CaNa2SiSTe3 (Cm)

This crystal was modelled from BaAg2SiSTe3 (Cm) by replacing Ba by Ca, then replacing Ag by Na.

We optimised the atoms and lattice with plane-wave r2SCAN in our DFT code, keeping the symmetry. We then ran G0W0@r2SCAN (VASP) on the result.

Computing times, on virtual CPUs of a shared AMD EPYC server
Method | k-points | One run
r2SCAN (our DFT code) | 5×5×6 | 1.7 min on 1 CPU
DD-PBE0 (our DFT code) | 3×3×3 | 63 s on 1 CPU
HSE06 (our DFT code) | 3×3×3 | 73 s on 1 CPU
G0W0@r2SCAN (VASP) | 2×2×3 | not given
evGW@r2SCAN (VASP) | 2×2×3 | not given
One run is the wall time to compute the 8-atom cell from scratch, at fixed geometry with those k-points, plus any analysis of its bands, orbitals and charges, which differs between methods. One run of DD-PBE0 (our DFT code) leaves out the run for its permittivity. Semilocal runs correct the energies, forces and stresses of HSE06 (our DFT code) for a coarse k-mesh, and a single run's time leaves them out.

An atom moved by 1.3 Å as the cell relaxed, so its bonds may not be those that it was built with. The cell's proportions changed by 69% as it relaxed. The G0W0@r2SCAN k-mesh misses a band edge, which was reached by a step of 0.38 eV along the r2SCAN bands. Spin-orbit coupling is left out of the properties listed below, though the crystal holds Te. The formation energy's elemental references include the S8 molecule.

The crystal is monoclinic (Cm). Its primitive cell in POSCAR format:
CaNa2SiSTe3
1.0
3.7513 -5.5526 0.1072
3.7513 5.5526 0.1072
-3.4206 0 5.4188
Si S Na Te Ca
1 1 2 3 1
Direct
0.925 0.925 0.5056
0.911 0.911 0.8274
0.9501 0.3727 0.0237
0.3727 0.9501 0.0237
0.5588 0.5588 0.1367
0.9378 0.3032 0.4965
0.3032 0.9378 0.4965
0.4863 0.4863 0.5913

Property | r2SCAN | G0W0@r2SCAN
Band gap (eV) | 1.45 | 2.40
Formation energy (eV/atom) | −1.081 | n/a
Volume per atom (Å³) | 28.73 | n/a
Mean static permittivity | 15.5 | n/a

In r2SCAN the gap is direct; the valence edge is mainly Te p; the conduction edge is mainly Te p and Si s. evGW@r2SCAN tends to overestimate gaps. The self-consistent evGW@r2SCAN in the program VASP gives a band gap of 2.77 eV. mBEEF in the program VASP has no result, as its relaxation didn't settle in 14 steps.

At 0 K, r2SCAN finds no imaginary vibration at the zone centre, though the hybrid HSE06 in our DFT code finds almost no stiffness against one strain.